Relaxed structures: RuCo2Ni2Si10

A uniaxial stress strained RuCo2Ni2Si10 along [0001]. Positive strain is tensile. The atoms and the rest of the lattice relaxed, so that the only stress is the imposed one.

RuCo2Ni2Si10 (R3m), unstable to distortion according to a learned potential, relaxed in r2SCAN (VASP):
{"group": "R3m", "cell": {"a": 3.777, "c": 47.659}, "sites": [["Co", "3a", 0, 0, 0.3966], ["Co", "3a", 0, 0, 0.6011], ["Ni", "3a", 0, 0, 0.2033], ["Ni", "3a", 0, 0, 0.9987], ["Ru", "3a", 0, 0, 0.8005], ["Si", "3a", 0, 0, 0.0483], ["Si", "3a", 0, 0, 0.1545], ["Si", "3a", 0, 0, 0.2523], ["Si", "3a", 0, 0, 0.3492], ["Si", "3a", 0, 0, 0.444], ["Si", "3a", 0, 0, 0.5534], ["Si", "3a", 0, 0, 0.6489], ["Si", "3a", 0, 0, 0.7474], ["Si", "3a", 0, 0, 0.8521], ["Si", "3a", 0, 0, 0.9496]]}

RuCo2Ni2Si10 (R3m), -1.2% uniaxial strain along [0001], relaxed in r2SCAN (VASP):
{"group": "R3m", "cell": {"a": 3.793, "c": 47.083}, "sites": [["Co", "3a", 0, 0, 0.3969], ["Co", "3a", 0, 0, 0.601], ["Ni", "3a", 0, 0, 0.203], ["Ni", "3a", 0, 0, 0.9989], ["Ru", "3a", 0, 0, 0.8005], ["Si", "3a", 0, 0, 0.0489], ["Si", "3a", 0, 0, 0.1536], ["Si", "3a", 0, 0, 0.2524], ["Si", "3a", 0, 0, 0.3492], ["Si", "3a", 0, 0, 0.4448], ["Si", "3a", 0, 0, 0.5528], ["Si", "3a", 0, 0, 0.6492], ["Si", "3a", 0, 0, 0.7473], ["Si", "3a", 0, 0, 0.8523], ["Si", "3a", 0, 0, 0.9494]]}

RuCo2Ni2Si10 (R3m), -1.2% uniaxial strain along [0001], relaxed in PBEsol (VASP):
{"group": "R3m", "cell": {"a": 3.797, "c": 46.985}, "sites": [["Co", "3a", 0, 0, 0.399], ["Co", "3a", 0, 0, 0.6031], ["Ni", "3a", 0, 0, 0.0011], ["Ni", "3a", 0, 0, 0.797], ["Ru", "3a", 0, 0, 0.1996], ["Si", "3a", 0, 0, 0.0506], ["Si", "3a", 0, 0, 0.1478], ["Si", "3a", 0, 0, 0.2527], ["Si", "3a", 0, 0, 0.3508], ["Si", "3a", 0, 0, 0.4474], ["Si", "3a", 0, 0, 0.5549], ["Si", "3a", 0, 0, 0.6508], ["Si", "3a", 0, 0, 0.7476], ["Si", "3a", 0, 0, 0.8467], ["Si", "3a", 0, 0, 0.951]]}

RuCo2Ni2Si10 (R3m), +1.2% uniaxial strain along [0001], relaxed in r2SCAN (VASP):
{"group": "R3m", "cell": {"a": 3.765, "c": 48.226}, "sites": [["Co", "3a", 0, 0, 0.3965], ["Co", "3a", 0, 0, 0.6012], ["Ni", "3a", 0, 0, 0.2034], ["Ni", "3a", 0, 0, 0.9987], ["Ru", "3a", 0, 0, 0.8006], ["Si", "3a", 0, 0, 0.0479], ["Si", "3a", 0, 0, 0.1549], ["Si", "3a", 0, 0, 0.2521], ["Si", "3a", 0, 0, 0.3494], ["Si", "3a", 0, 0, 0.4435], ["Si", "3a", 0, 0, 0.5538], ["Si", "3a", 0, 0, 0.6487], ["Si", "3a", 0, 0, 0.7475], ["Si", "3a", 0, 0, 0.8519], ["Si", "3a", 0, 0, 0.9499]]}

RuCo2Ni2Si10 (R3m), +1.2% uniaxial strain along [0001], relaxed in PBEsol (VASP):
{"group": "R3m", "cell": {"a": 3.767, "c": 48.127}, "sites": [["Co", "3a", 0, 0, 0.3988], ["Co", "3a", 0, 0, 0.6034], ["Ni", "3a", 0, 0, 0.0013], ["Ni", "3a", 0, 0, 0.7968], ["Ru", "3a", 0, 0, 0.1996], ["Si", "3a", 0, 0, 0.0502], ["Si", "3a", 0, 0, 0.1481], ["Si", "3a", 0, 0, 0.2525], ["Si", "3a", 0, 0, 0.3512], ["Si", "3a", 0, 0, 0.4463], ["Si", "3a", 0, 0, 0.5561], ["Si", "3a", 0, 0, 0.6506], ["Si", "3a", 0, 0, 0.7479], ["Si", "3a", 0, 0, 0.8455], ["Si", "3a", 0, 0, 0.9519]]}

RuCo2Ni2Si10 (R3m), +2.4% uniaxial strain along [0001], relaxed in r2SCAN (VASP):
{"group": "R3m", "cell": {"a": 3.753, "c": 48.798}, "sites": [["Co", "3a", 0, 0, 0.3987], ["Co", "3a", 0, 0, 0.6035], ["Ni", "3a", 0, 0, 0.0013], ["Ni", "3a", 0, 0, 0.7966], ["Ru", "3a", 0, 0, 0.1994], ["Si", "3a", 0, 0, 0.0499], ["Si", "3a", 0, 0, 0.1482], ["Si", "3a", 0, 0, 0.2524], ["Si", "3a", 0, 0, 0.3515], ["Si", "3a", 0, 0, 0.4458], ["Si", "3a", 0, 0, 0.5569], ["Si", "3a", 0, 0, 0.6505], ["Si", "3a", 0, 0, 0.748], ["Si", "3a", 0, 0, 0.8447], ["Si", "3a", 0, 0, 0.9525]]}

RuCo2Ni2Si10 (R3m), +2.4% uniaxial strain along [0001], relaxed in PBEsol (VASP):
{"group": "R3m", "cell": {"a": 3.756, "c": 48.697}, "sites": [["Co", "3a", 0, 0, 0.3966], ["Co", "3a", 0, 0, 0.6012], ["Ni", "3a", 0, 0, 0.2033], ["Ni", "3a", 0, 0, 0.9987], ["Ru", "3a", 0, 0, 0.8005], ["Si", "3a", 0, 0, 0.0478], ["Si", "3a", 0, 0, 0.1549], ["Si", "3a", 0, 0, 0.252], ["Si", "3a", 0, 0, 0.3496], ["Si", "3a", 0, 0, 0.4435], ["Si", "3a", 0, 0, 0.554], ["Si", "3a", 0, 0, 0.6486], ["Si", "3a", 0, 0, 0.7476], ["Si", "3a", 0, 0, 0.8517], ["Si", "3a", 0, 0, 0.9501]]}

RuCo2Ni2Si10 (R3m), +2.4% uniaxial strain along [0001], other dimensions held, relaxed in r2SCAN (VASP):
{"group": "R3m", "cell": {"a": 3.778, "c": 48.798}, "sites": [["Co", "3a", 0, 0, 0.3965], ["Co", "3a", 0, 0, 0.6013], ["Ni", "3a", 0, 0, 0.2034], ["Ni", "3a", 0, 0, 0.9987], ["Ru", "3a", 0, 0, 0.8006], ["Si", "3a", 0, 0, 0.0477], ["Si", "3a", 0, 0, 0.1551], ["Si", "3a", 0, 0, 0.2521], ["Si", "3a", 0, 0, 0.3495], ["Si", "3a", 0, 0, 0.4432], ["Si", "3a", 0, 0, 0.5541], ["Si", "3a", 0, 0, 0.6486], ["Si", "3a", 0, 0, 0.7476], ["Si", "3a", 0, 0, 0.8518], ["Si", "3a", 0, 0, 0.95]]}

RuCo2Ni2Si10 (R3m), +2.4% uniaxial strain along [0001], other dimensions held, relaxed in PBEsol (VASP):
{"group": "R3m", "cell": {"a": 3.781, "c": 48.697}, "sites": [["Co", "3a", 0, 0, 0.3988], ["Co", "3a", 0, 0, 0.6034], ["Ni", "3a", 0, 0, 0.0013], ["Ni", "3a", 0, 0, 0.7968], ["Ru", "3a", 0, 0, 0.1995], ["Si", "3a", 0, 0, 0.0501], ["Si", "3a", 0, 0, 0.1483], ["Si", "3a", 0, 0, 0.2524], ["Si", "3a", 0, 0, 0.3513], ["Si", "3a", 0, 0, 0.4461], ["Si", "3a", 0, 0, 0.5563], ["Si", "3a", 0, 0, 0.6505], ["Si", "3a", 0, 0, 0.7479], ["Si", "3a", 0, 0, 0.8454], ["Si", "3a", 0, 0, 0.952]]}
